Relaxed structures: SrMgSc2Au4

In SrMgSc2Au4, one Sc atom in 8 was replaced by Ti, Hf or W. All runs used one cell of 32 atoms, in which the atoms and the lattice relaxed.

SrMgSc2Au4 (R-3m), relaxed in r2SCAN:
{"group": "R-3m", "cell": {"a": 4.697, "c": 27.499}, "sites": [["Au", "6c", 0, 0, 0.1302], ["Au", "6c", 0, 0, 0.4018], ["Mg", "3b", 0, 0, 0.5], ["Sc", "6c", 0, 0, 0.2347], ["Sr", "3a", 0, 0, 0]]}

SrMgSc2Au4 (R-3m), relaxed in PBEsol:
{"group": "R-3m", "cell": {"a": 4.675, "c": 26.929}, "sites": [["Au", "6c", 0, 0, 0.1291], ["Au", "6c", 0, 0, 0.4009], ["Mg", "3b", 0, 0, 0.5], ["Sc", "6c", 0, 0, 0.2359], ["Sr", "3a", 0, 0, 0]]}

SrMgSc2Au4 (R-3m), relaxed in HSE06:
{"group": "R-3m", "cell": {"a": 4.717, "c": 27.598}, "sites": [["Au", "6c", 0, 0, 0.1302], ["Au", "6c", 0, 0, 0.4023], ["Mg", "3b", 0, 0, 0.5], ["Sc", "6c", 0, 0, 0.2346], ["Sr", "3a", 0, 0, 0]]}

Ti substituting for Sc in SrMgSc2Au4 (R-3m), 1 in 8, relaxed in r2SCAN:
{"group": "R3m", "cell": {"a": 9.339, "c": 27.625}, "sites": [["Au", "3a", 0, 0, 0.1304], ["Au", "3a", 0, 0, 0.4002], ["Au", "3a", 0, 0, 0.5962], ["Au", "3a", 0, 0, 0.8646], ["Au", "9b", 0.0009, 0.5004, 0.5994], ["Au", "9b", 0.0082, 0.5041, 0.4036], ["Au", "9b", 0.1667, 0.3334, 0.2027], ["Au", "9b", 0.1707, 0.3414, 0.4629], ["Mg", "3a", 0, 0, 0.4981], ["Mg", "9b", 0.1678, 0.3357, 0.8341], ["Sc", "3a", 0, 0, 0.2358], ["Sc", "9b", 0.1668, 0.3336, 0.0982], ["Sc", "9b", 0.1679, 0.3358, 0.5678], ["Sr", "3a", 0, 0, 0.0013], ["Sr", "9b", 0.1696, 0.3393, 0.3338], ["Ti", "3a", 0, 0, 0.7662]]}

Ti substituting for Sc in SrMgSc2Au4 (R-3m), 1 in 8, relaxed in PBEsol:
{"group": "R3m", "cell": {"a": 9.298, "c": 27.057}, "sites": [["Au", "3a", 0, 0, 0.1338], ["Au", "3a", 0, 0, 0.4035], ["Au", "3a", 0, 0, 0.6011], ["Au", "3a", 0, 0, 0.8705], ["Au", "9b", 0.0077, 0.5039, 0.8717], ["Au", "9b", 0.1668, 0.3335, 0.4629], ["Au", "9b", 0.1672, 0.3344, 0.7331], ["Au", "9b", 0.1707, 0.3415, 0.9304], ["Mg", "3a", 0, 0, 0.5023], ["Mg", "9b", 0.0025, 0.5012, 0.4991], ["Sc", "3a", 0, 0, 0.7625], ["Sc", "9b", 0.0005, 0.5002, 0.2364], ["Sc", "9b", 0.0024, 0.5012, 0.7646], ["Sr", "3a", 0, 0, 0.9987], ["Sr", "9b", 0.007, 0.5035, 0.9997], ["Ti", "3a", 0, 0, 0.2344]]}

Ti substituting for Sc in SrMgSc2Au4 (R-3m), 1 in 8, relaxed in HSE06:
{"group": "R3m", "cell": {"a": 9.383, "c": 27.667}, "sites": [["Au", "3a", 0, 0, 0.1365], ["Au", "3a", 0, 0, 0.4043], ["Au", "3a", 0, 0, 0.5995], ["Au", "3a", 0, 0, 0.8711], ["Au", "9b", 0.0006, 0.5003, 0.1301], ["Au", "9b", 0.0098, 0.5049, 0.8706], ["Au", "9b", 0.1669, 0.3338, 0.7343], ["Au", "9b", 0.1708, 0.3416, 0.9289], ["Mg", "3a", 0, 0, 0.502], ["Mg", "9b", 0.003, 0.5015, 0.4992], ["Sc", "3a", 0, 0, 0.7649], ["Sc", "9b", 0.0009, 0.5005, 0.2348], ["Sc", "9b", 0.0035, 0.5018, 0.7656], ["Sr", "3a", 0, 0, 0.9985], ["Sr", "9b", 0.0063, 0.5031, 0.9994], ["Ti", "3a", 0, 0, 0.2346]]}

Hf substituting for Sc in SrMgSc2Au4 (R-3m), 1 in 8, relaxed in r2SCAN:
{"group": "R3m", "cell": {"a": 9.38, "c": 27.582}, "sites": [["Au", "3a", 0, 0, 0.1331], ["Au", "3a", 0, 0, 0.4021], ["Au", "3a", 0, 0, 0.5985], ["Au", "3a", 0, 0, 0.8722], ["Au", "9b", 0.0008, 0.5004, 0.13], ["Au", "9b", 0.0024, 0.5012, 0.8692], ["Au", "9b", 0.1667, 0.3335, 0.7349], ["Au", "9b", 0.1682, 0.3364, 0.9311], ["Hf", "3a", 0, 0, 0.2351], ["Mg", "3a", 0, 0, 0.5002], ["Mg", "9b", 0.0031, 0.5016, 0.4998], ["Sc", "3a", 0, 0, 0.7661], ["Sc", "9b", 0.0012, 0.5006, 0.2347], ["Sc", "9b", 0.0014, 0.5007, 0.7648], ["Sr", "3a", 0, 0, 0.9997], ["Sr", "9b", 0.0005, 0.5003, 0.9999]]}

Hf substituting for Sc in SrMgSc2Au4 (R-3m), 1 in 8, relaxed in PBEsol:
{"group": "R3m", "cell": {"a": 9.34, "c": 27.008}, "sites": [["Au", "3a", 0, 0, 0.1318], ["Au", "3a", 0, 0, 0.4012], ["Au", "3a", 0, 0, 0.5992], ["Au", "3a", 0, 0, 0.873], ["Au", "9b", 0.0007, 0.5003, 0.1288], ["Au", "9b", 0.002, 0.501, 0.8705], ["Au", "9b", 0.1668, 0.3336, 0.7341], ["Au", "9b", 0.168, 0.336, 0.932], ["Hf", "3a", 0, 0, 0.236], ["Mg", "3a", 0, 0, 0.5001], ["Mg", "9b", 0.0033, 0.5016, 0.4998], ["Sc", "3a", 0, 0, 0.7647], ["Sc", "9b", 0.001, 0.5005, 0.2359], ["Sc", "9b", 0.0012, 0.5006, 0.7637], ["Sr", "3a", 0, 0, 0.9998], ["Sr", "9b", 0.0003, 0.5001, 0]]}

Hf substituting for Sc in SrMgSc2Au4 (R-3m), 1 in 8, relaxed in HSE06:
{"group": "R3m", "cell": {"a": 9.431, "c": 27.606}, "sites": [["Au", "3a", 0, 0, 0.1336], ["Au", "3a", 0, 0, 0.4022], ["Au", "3a", 0, 0, 0.5977], ["Au", "3a", 0, 0, 0.8733], ["Au", "9b", 0, 0.5, 0.4021], ["Au", "9b", 0.001, 0.5005, 0.1291], ["Au", "9b", 0.0031, 0.5016, 0.8696], ["Au", "9b", 0.1678, 0.3355, 0.9306], ["Hf", "3a", 0, 0, 0.2358], ["Mg", "3a", 0, 0, 0.5], ["Mg", "9b", 0.0031, 0.5015, 0.4999], ["Sc", "3a", 0, 0, 0.7669], ["Sc", "9b", 0.0014, 0.5007, 0.2342], ["Sc", "9b", 0.0019, 0.501, 0.7649], ["Sr", "3a", 0, 0, 0.9997], ["Sr", "9b", 0.1667, 0.3334, 0.3331]]}

W substituting for Sc in SrMgSc2Au4 (R-3m), 1 in 8, relaxed in r2SCAN:
{"group": "R3m", "cell": {"a": 9.349, "c": 27.59}, "sites": [["Au", "3a", 0, 0, 0.1268], ["Au", "3a", 0, 0, 0.3988], ["Au", "3a", 0, 0, 0.5942], ["Au", "3a", 0, 0, 0.8659], ["Au", "9b", 0.0006, 0.5003, 0.8713], ["Au", "9b", 0.0013, 0.5006, 0.5993], ["Au", "9b", 0.0117, 0.5058, 0.4049], ["Au", "9b", 0.1701, 0.3401, 0.4611], ["Mg", "3a", 0, 0, 0.4966], ["Mg", "9b", 0.1688, 0.3376, 0.8343], ["Sc", "3a", 0, 0, 0.2366], ["Sc", "9b", 0.1669, 0.3338, 0.0982], ["Sc", "9b", 0.1685, 0.3371, 0.5674], ["Sr", "3a", 0, 0, 0.0017], ["Sr", "9b", 0.1721, 0.3443, 0.3341], ["W", "3a", 0, 0, 0.7673]]}

W substituting for Sc in SrMgSc2Au4 (R-3m), 1 in 8, relaxed in PBEsol:
{"group": "R3m", "cell": {"a": 9.302, "c": 27.056}, "sites": [["Au", "3a", 0, 0, 0.1259], ["Au", "3a", 0, 0, 0.3973], ["Au", "3a", 0, 0, 0.5947], ["Au", "3a", 0, 0, 0.8672], ["Au", "9b", 0.0006, 0.5003, 0.8719], ["Au", "9b", 0.0014, 0.5007, 0.6002], ["Au", "9b", 0.0111, 0.5056, 0.4042], ["Au", "9b", 0.1697, 0.3394, 0.4605], ["Mg", "3a", 0, 0, 0.4962], ["Mg", "9b", 0.1689, 0.3379, 0.8345], ["Sc", "3a", 0, 0, 0.2386], ["Sc", "9b", 0.1671, 0.3342, 0.0968], ["Sc", "9b", 0.1684, 0.3367, 0.5686], ["Sr", "3a", 0, 0, 0.0015], ["Sr", "9b", 0.1727, 0.3454, 0.334], ["W", "3a", 0, 0, 0.7665]]}

W substituting for Sc in SrMgSc2Au4 (R-3m), 1 in 8, relaxed in HSE06:
{"group": "R3m", "cell": {"a": 9.405, "c": 27.773}, "sites": [["Au", "3a", 0, 0, 0.1142], ["Au", "3a", 0, 0, 0.3989], ["Au", "3a", 0, 0, 0.5922], ["Au", "3a", 0, 0, 0.8624], ["Au", "9b", 0.0017, 0.5008, 0.8756], ["Au", "9b", 0.0026, 0.5013, 0.5983], ["Au", "9b", 0.0117, 0.5059, 0.4071], ["Au", "9b", 0.1722, 0.3444, 0.4604], ["Mg", "3a", 0, 0, 0.4964], ["Mg", "9b", 0.1744, 0.3489, 0.8346], ["Sc", "3a", 0, 0, 0.2401], ["Sc", "9b", 0.1685, 0.3371, 0.1006], ["Sc", "9b", 0.1704, 0.3408, 0.5655], ["Sr", "3a", 0, 0, 0.0003], ["Sr", "9b", 0.1742, 0.3483, 0.3347], ["W", "3a", 0, 0, 0.7652]]}
